Tetragonal MgY2ScN from first principles

The starting structure is a calculated one from the Alexandria database (agm001615847).

The geometry is from r2SCAN (our DFT code, 500 eV cutoff) under symmetry constraints. Values from PBEsol (our DFT code) follow a separate relaxation.

Computing times, on virtual CPUs of a shared AMD EPYC server
Method | k-points | One run
r2SCAN (our DFT code) | 8×8×9 | 35 s on 1 CPU
PBEsol (our DFT code) | 8×8×9 | 23 s on 1 CPU
r2SCAN+D3(BJ)-ATM (our DFT code) | 8×8×9 | 48 s on 1 CPU
HSE06 (our DFT code) | 7×7×7 | 31 s on 4 CPUs
sX-LDA (VASP) | 6×6×8 | not given
One run is the wall time to compute the 5-atom cell from scratch, at fixed geometry with those k-points, plus any analysis of its bands, orbitals and charges, which differs between methods. sX-LDA (VASP) takes its exact exchange from every second k-point along each axis.

The plasma energy is the unscreened one, from the bands' slopes on the Fermi surface, which was sampled on a fine grid of its own, and not on the k-mesh. It is not the plasmon's energy, which is shifted by transitions between bands. Among metals that have been measured, Drude fits to optical data mostly come within 10% of such values for simple and noble metals. They are up to about 40% lower for transition metals and their compounds, and lower still for strongly correlated ones. The mean over directions is a root mean square. The product ρλ of resistivity and mean free path follows from the Fermi surface alone, which was sampled on a fine grid of its own, and not on the k-mesh. It assumes one mean free path λ for all electrons, and gives neither ρ nor λ by itself. The smaller it is, the less resistivity a thin film's or wire's surfaces add. As a guide to real films it is rough: among metals that have been measured, fits to resistivity against thickness match it for some, and are larger for most, at times tenfold. The mean over directions is a harmonic one.

Property | Method and value
Formation energy (eV/atom) | r2SCAN gives −0.879, PBEsol gives −0.820
Volume per atom (Å³) | r2SCAN gives 21.59, PBEsol gives 20.90
Drude plasma energy (mean over directions), in eV | r2SCAN gives 2.43, PBEsol gives 2.78
Resistivity times mean free path, ρλ (mean over directions), in 10⁻¹⁶ Ω m² | r2SCAN gives 25.3, PBEsol gives 19.4

It has no band gap in r2SCAN, and the states at the Fermi level are mainly Y d and Sc d. It has none in HSE06 or sX-LDA either.

At 0 K, PBEsol finds no imaginary vibration in a supercell of 135 atoms.

The crystal is tetragonal (P4/mmm). Its primitive cell in JSON:
{"lattice_angstrom": [[4.9536, 0.0, 0.0], [0.0, 4.9536, 0.0], [0.0, 0.0, 4.3987]], "species": ["N", "Mg", "Sc", "Y", "Y"], "fractional": [[0.0, 0.0, 0.5], [0.5, 0.5, 0.0], [0.0, 0.0, 0.0], [0.0, 0.5, 0.5], [0.5, 0.0, 0.5]]}